Relaxed structures: VSnS4

In VSnS4, every S atom was replaced by Se or Te. Each began in the structure of VSnS4, and the atoms and the lattice relaxed within its symmetry.

VSnTe4 (P2/m), spin-polarized, relaxed in PBE+D3(BJ) (VASP):
{"group": "P2/m", "cell": {"a": 6.013, "b": 3.735, "c": 7.372, "beta": 94.85}, "sites": [["Sn", "1a", 0, 0, 0], ["Te", "2m", 0.2626, 0, 0.3602], ["Te", "2n", 0.2822, 0.5, 0.7991], ["V", "1f", 0, 0.5, 0.5]]}

VSnSe4 (P2/m), held on the lattice of VSnS4, spin-polarized, relaxed in PBE+D3(BJ) (VASP):
{"group": "P2/m", "cell": {"a": 5.419, "b": 3.441, "c": 6.268, "beta": 90.78}, "sites": [["Se", "2m", 0.2758, 0, 0.3518], ["Se", "2n", 0.2911, 0.5, 0.8024], ["Sn", "1a", 0, 0, 0], ["V", "1f", 0, 0.5, 0.5]]}
